Relaxed structures: KBe2BO3F2

In KBe2BO3F2, one K atom in 4 was replaced by Rb, Ba or Ra. All runs used one cell of 36 atoms, in which the atoms and the lattice relaxed.

Rb substituting for K in KBe2BO3F2 (R32), 1 in 4, relaxed in r2SCAN (VASP):
{"group": "R32", "cell": {"a": 8.867, "c": 18.757}, "sites": [["B", "3b", 0, 0, 0.5], ["B", "9e", 0, 0.4997, 0.5], ["Be", "6c", 0, 0, 0.1947], ["Be", "18f", 0.0021, 0.5016, 0.1979], ["F", "6c", 0, 0, 0.276], ["F", "18f", 0.0096, 0.5069, 0.2792], ["K", "9d", 0, 0.4991, 0], ["O", "9e", 0, 0.1545, 0.5], ["O", "9e", 0, 0.6544, 0.5], ["O", "18f", 0.0118, 0.1785, 0.836], ["Rb", "3a", 0, 0, 0]]}

Rb substituting for K in KBe2BO3F2 (R32), 1 in 4, relaxed in PBEsol (VASP):
{"group": "R32", "cell": {"a": 8.871, "c": 19.113}, "sites": [["B", "3b", 0, 0, 0.5], ["B", "9e", 0, 0.4997, 0.5], ["Be", "6c", 0, 0, 0.1946], ["Be", "18f", 0.0017, 0.5014, 0.1973], ["F", "6c", 0, 0, 0.2748], ["F", "18f", 0.0082, 0.5058, 0.2775], ["K", "9d", 0, 0.4991, 0], ["O", "9e", 0, 0.1549, 0.5], ["O", "9e", 0, 0.6547, 0.5], ["O", "18f", 0.0114, 0.1784, 0.8356], ["Rb", "3a", 0, 0, 0]]}

Ba substituting for K in KBe2BO3F2 (R32), 1 in 4, relaxed in r2SCAN (VASP) (doubtful: two programs disagree under PBEsol):
{"group": "R32", "cell": {"a": 8.872, "c": 19.254}, "sites": [["B", "3b", 0, 0, 0.5], ["B", "9e", 0, 0.5007, 0.5], ["Ba", "3a", 0, 0, 0], ["Be", "6c", 0, 0, 0.1995], ["Be", "18f", 0.0013, 0.5001, 0.805], ["F", "6c", 0, 0, 0.2787], ["F", "18f", 0.0119, 0.5047, 0.7241], ["K", "9d", 0, 0.5004, 0], ["O", "9e", 0, 0.155, 0.5], ["O", "9e", 0, 0.6555, 0.5], ["O", "18f", 0.0125, 0.1785, 0.8317]]}

Ba substituting for K in KBe2BO3F2 (R32), 1 in 4, relaxed in PBEsol (VASP) (doubtful: two programs disagree under PBEsol):
{"group": "R32", "cell": {"a": 8.88, "c": 19.339}, "sites": [["B", "3b", 0, 0, 0.5], ["B", "9e", 0, 0.5008, 0.5], ["Ba", "3a", 0, 0, 0], ["Be", "6c", 0, 0, 0.1997], ["Be", "18f", 0.002, 0.5003, 0.8051], ["F", "6c", 0, 0, 0.2788], ["F", "18f", 0.0151, 0.5064, 0.7243], ["K", "9d", 0, 0.5007, 0], ["O", "9e", 0, 0.1554, 0.5], ["O", "9e", 0, 0.6558, 0.5], ["O", "18f", 0.0125, 0.1783, 0.8313]]}

Ra substituting for K in KBe2BO3F2 (R32), 1 in 4, relaxed in r2SCAN (VASP):
{"group": "R32", "cell": {"a": 8.879, "c": 19.53}, "sites": [["B", "3b", 0, 0, 0.5], ["B", "9e", 0, 0.5004, 0.5], ["Be", "6c", 0, 0, 0.1976], ["Be", "18f", 0.0003, 0.5, 0.195], ["F", "6c", 0, 0, 0.2756], ["F", "18f", 0.0032, 0.5015, 0.7253], ["K", "9d", 0, 0.5001, 0], ["O", "9e", 0, 0.1547, 0.5], ["O", "9e", 0, 0.6552, 0.5], ["O", "18f", 0.0123, 0.1783, 0.8335], ["Ra", "3a", 0, 0, 0]]}

Ra substituting for K in KBe2BO3F2 (R32), 1 in 4, relaxed in PBEsol (VASP):
{"group": "R32", "cell": {"a": 8.887, "c": 19.543}, "sites": [["B", "3b", 0, 0, 0.5], ["B", "9e", 0, 0.5005, 0.5], ["Be", "6c", 0, 0, 0.1976], ["Be", "18f", 0.0003, 0.4999, 0.8049], ["F", "6c", 0, 0, 0.276], ["F", "18f", 0.0053, 0.5026, 0.725], ["K", "9d", 0, 0.5002, 0], ["O", "9e", 0, 0.1551, 0.5], ["O", "9e", 0, 0.6555, 0.5], ["O", "18f", 0.0122, 0.1782, 0.8332], ["Ra", "3a", 0, 0, 0]]}
